Relaxed structures: MnCr2S4

A uniaxial stress strained MnCr2S4 along [010]. Positive strain is tensile. Indices refer to the conventional cell of the ordered crystal (C2/m). The atoms and the rest of the lattice relaxed, so that the only stress is the imposed one.

MnCr2S4 (C2/m), spin-polarized, relaxed in PBEsol (GPAW):
{"group": "C2/m", "cell": {"a": 12.433, "b": 3.412, "c": 5.927, "beta": 118.41}, "sites": [["Cr", "4i", 0.2439, 0.5, 0.7535], ["Mn", "2a", 0, 0, 0], ["S", "4i", 0.1289, 0, 0.7973], ["S", "4i", 0.1331, 0.5, 0.3003]]}

MnCr2S4 (C2/m), -1.2% uniaxial strain along [010], spin-polarized, relaxed in PBEsol (GPAW):
{"group": "C2/m", "cell": {"a": 12.381, "b": 3.37, "c": 5.933, "beta": 118.29}, "sites": [["Cr", "4i", 0.2432, 0.5, 0.7324], ["Mn", "2a", 0, 0, 0], ["S", "4i", 0.1272, 0, 0.4582], ["S", "4i", 0.1328, 0.5, 0.966]]}

MnCr2S4 (C2/m), +1.2% uniaxial strain along [010], spin-polarized, relaxed in PBEsol (GPAW):
{"group": "C2/m", "cell": {"a": 12.386, "b": 3.452, "c": 5.916, "beta": 118.35}, "sites": [["Cr", "4i", 0.2439, 0.5, 0.7533], ["Mn", "2a", 0, 0, 0], ["S", "4i", 0.1292, 0, 0.7968], ["S", "4i", 0.1332, 0.5, 0.2997]]}

MnCr2S4 (C2/m), +2.4% uniaxial strain along [010], spin-polarized, relaxed in PBEsol (GPAW):
{"group": "C2/m", "cell": {"a": 12.335, "b": 3.493, "c": 5.903, "beta": 118.22}, "sites": [["Cr", "4i", 0.2441, 0.5, 0.7531], ["Mn", "2a", 0, 0, 0], ["S", "4i", 0.1296, 0, 0.7964], ["S", "4i", 0.1335, 0.5, 0.2994]]}

MnCr2S4 (C2/m), +2.4% uniaxial strain along [010], other dimensions held, spin-polarized, relaxed in PBEsol (GPAW):
{"group": "C2/m", "cell": {"a": 12.429, "b": 3.493, "c": 5.926, "beta": 118.42}, "sites": [["Cr", "4i", 0.2439, 0.5, 0.7532], ["Mn", "2a", 0, 0, 0], ["S", "4i", 0.1302, 0, 0.7973], ["S", "4i", 0.1341, 0.5, 0.2992]]}
